Relaxed structures: NaCaIrH6

The Na and Ca atoms of NaCaIrH6 were arranged in different patterns on the sites that they share. All patterns used one cell of 18 atoms with 4 of these sites, and the atoms and the lattice relaxed.

NaCaIrH6 (I-4m2), relaxed in HSE06 (VASP):
{"group": "I-4m2", "cell": {"a": 5.086, "c": 7.198}, "sites": [["Ca", "2b", 0, 0, 0.5], ["H", "4f", 0, 0.5, 0.518], ["H", "8h", 0.2323, 0.2677, 0.75], ["Ir", "2d", 0, 0.5, 0.75], ["Na", "2a", 0, 0, 0]]}

NaCaIrH6 (started in I-4m2), relaxed in PBEsol (VASP):
{"group": "F-43m", "cell": {"a": 7.128}, "sites": [["Ca", "4b", 0, 0, 0.5], ["H", "24g", 0.015, 0.25, 0.25], ["Ir", "4c", 0.25, 0.25, 0.25], ["Na", "4a", 0, 0, 0]]}

NaCaIrH6 (I-4m2), relaxed in r2SCAN (VASP):
{"group": "I-4m2", "cell": {"a": 5.075, "c": 7.18}, "sites": [["Ca", "2b", 0, 0, 0.5], ["H", "4f", 0, 0.5, 0.5173], ["H", "8h", 0.2328, 0.2672, 0.75], ["Ir", "2d", 0, 0.5, 0.75], ["Na", "2a", 0, 0, 0]]}

NaCaIrH6 (started in I-4m2), relaxed in LDA (GPAW):
{"group": "F-43m", "cell": {"a": 7.028}, "sites": [["Ca", "4b", 0, 0, 0.5], ["H", "24g", 0.0133, 0.25, 0.25], ["Ir", "4c", 0.25, 0.25, 0.25], ["Na", "4a", 0, 0, 0]]}

NaCaIrH6 (started in I-4m2), relaxed in optB88-vdW (SIESTA):
{"group": "F-43m", "cell": {"a": 7.183}, "sites": [["Ca", "4b", 0, 0, 0.5], ["H", "24g", 0.0153, 0.25, 0.25], ["Ir", "4c", 0.25, 0.25, 0.25], ["Na", "4a", 0, 0, 0]]}

NaCaIrH6 (P42/mmc), relaxed in PBEsol (VASP):
{"group": "P4_2/mmc", "cell": {"a": 5.023, "c": 7.199}, "sites": [["Ca", "2f", 0.5, 0.5, 0.25], ["H", "4i", 0, 0.5, 0.2672], ["H", "8q", 0.2373, 0.2654, 0.5], ["Ir", "2d", 0, 0.5, 0.5], ["Na", "2e", 0, 0, 0.25]]}

NaCaIrH6 (P42/mmc), relaxed in r2SCAN (VASP):
{"group": "P4_2/mmc", "cell": {"a": 5.055, "c": 7.253}, "sites": [["Ca", "2f", 0.5, 0.5, 0.25], ["H", "4i", 0, 0.5, 0.2696], ["H", "8q", 0.2346, 0.2669, 0.5], ["Ir", "2d", 0, 0.5, 0.5], ["Na", "2e", 0, 0, 0.25]]}

NaCaIrH6 (P42/mmc), relaxed in LDA (GPAW):
{"group": "P4_2/mmc", "cell": {"a": 4.951, "c": 7.101}, "sites": [["Ca", "2f", 0.5, 0.5, 0.25], ["H", "4i", 0, 0.5, 0.2656], ["H", "8q", 0.239, 0.2635, 0.5], ["Ir", "2d", 0, 0.5, 0.5], ["Na", "2e", 0, 0, 0.25]]}

NaCaIrH6 (P42/mmc), relaxed in optB88-vdW (SIESTA):
{"group": "P4_2/mmc", "cell": {"a": 5.062, "c": 7.248}, "sites": [["Ca", "2f", 0.5, 0.5, 0.25], ["H", "4i", 0, 0.5, 0.2673], ["H", "8q", 0.2371, 0.2659, 0.5], ["Ir", "2d", 0, 0.5, 0.5], ["Na", "2e", 0, 0, 0.25]]}

NaCaIrH6 (P4/nmm), relaxed in PBEsol (VASP):
{"group": "P4/nmm", "origin": 2, "cell": {"a": 5.096, "c": 7.177}, "sites": [["Ca", "2b", 0.25, 0.75, 0.5], ["H", "2c", 0.25, 0.25, 0.4951], ["H", "2c", 0.25, 0.25, 0.962], ["H", "8j", 0.0176, 0.0176, 0.741], ["Ir", "2c", 0.25, 0.25, 0.7312], ["Na", "2a", 0.25, 0.75, 0]]}

NaCaIrH6 (P4/nmm), relaxed in r2SCAN (VASP):
{"group": "P4/nmm", "origin": 2, "cell": {"a": 5.134, "c": 7.209}, "sites": [["Ca", "2b", 0.25, 0.75, 0.5], ["H", "2c", 0.25, 0.25, 0.4987], ["H", "2c", 0.25, 0.25, 0.9623], ["H", "8j", 0.0199, 0.0199, 0.7424], ["Ir", "2c", 0.25, 0.25, 0.7332], ["Na", "2a", 0.25, 0.75, 0]]}

NaCaIrH6 (P4/nmm), relaxed in LDA (GPAW):
{"group": "P4/nmm", "origin": 2, "cell": {"a": 5.024, "c": 7.048}, "sites": [["Ca", "2b", 0.25, 0.75, 0.5], ["H", "2c", 0.25, 0.25, 0.4947], ["H", "2c", 0.25, 0.25, 0.967], ["H", "8j", 0.0159, 0.0159, 0.7434], ["Ir", "2c", 0.25, 0.25, 0.7338], ["Na", "2a", 0.25, 0.75, 0]]}

NaCaIrH6 (P4/nmm), relaxed in optB88-vdW (SIESTA):
{"group": "P4/nmm", "origin": 2, "cell": {"a": 5.131, "c": 7.218}, "sites": [["Ca", "2b", 0.25, 0.75, 0.5], ["H", "2c", 0.25, 0.25, 0.4966], ["H", "2c", 0.25, 0.25, 0.9638], ["H", "8j", 0.0177, 0.0177, 0.7415], ["Ir", "2c", 0.25, 0.25, 0.7327], ["Na", "2a", 0.25, 0.75, 0]]}
